Trigonal Sn2MnTe4 from first principles

Sn2MnTe4 was built from Ge2MnTe4 (R-3m) by replacing Ge by Sn.

How was it computed?
VASP relaxed the cell in r2SCAN+rVV10, with PBE PAW potentials (Mn_pv, Sn_d, Te), a 500 eV cutoff, Gaussian smearing of 0.1 eV. A copy was also relaxed with rev-vdW-DF2 (VASP).

Computing times, on virtual CPUs of a shared AMD EPYC server
Method | k-points | One run
r2SCAN+rVV10 (VASP) | 10×10×10 | not given
rev-vdW-DF2 (VASP) | 10×10×10 | not given
v2-sregTM (VASP) | 10×10×10 | not given
PBEsol+DMFT (w2dynamics) | 10×10×10 | 15 min on 8 CPUs
One run is the wall time to compute the 7-atom cell from scratch, at fixed geometry with those k-points, plus any analysis of its bands, orbitals and charges, which differs between methods. DMFT's k-points and times are for primitive cells, which can have fewer atoms, and one run covers its bands and all the iterations of its loop.

r2SCAN+rVV10 tends to overstate a metal's moments. The formation energy's elemental references include antiferromagnetic fcc Mn. The density of states is a broadened average over interpolated bands, and can be 20% or more from the value at the Fermi level itself. The spins were started parallel, and another order may lie lower.

Where are the atoms?
The crystal is trigonal (R-3m). Its primitive cell in POSCAR format:
Sn2MnTe4
1.0
2.0765 3.5966 0
2.0765 -3.5966 0
-2.0765 1.1989 -14.1236
Mn Sn Te
1 2 4
Direct
0 0 0
0.7556 0.5113 0.2669
0.2444 0.4887 0.7331
0.8716 0.7432 0.6148
0.1284 0.2568 0.3852
0.6308 0.2617 0.8925
0.3692 0.7383 0.1075

What does the calculation predict?
Property | r2SCAN+rVV10 | rev-vdW-DF2
Formation energy (eV/atom) | −0.339 | −0.204
Spin moment per atom (μB) | 0.55 | 0.50
Volume per atom (Å³) | 30.14 | 29.93
Density of states at E_F (states/eV per atom) | 0.40 | 0.42

It has no band gap in r2SCAN+rVV10, and the states at the Fermi level are mainly Te p and Mn d. Dynamical mean-field theory (PBEsol+DMFT in w2dynamics; U = 6 eV and J = 0.76 eV on Mn d; a static U of 2 eV on Te p) describes the paramagnet at 600 K. Such results depend on U and J, and some true Mott insulators stay metals. The paramagnet is a bad metal, in which d electrons of Mn scatter too strongly to form quasiparticles, so it has no mass enhancement. It has unscreened d moments of up to 3.9 μB.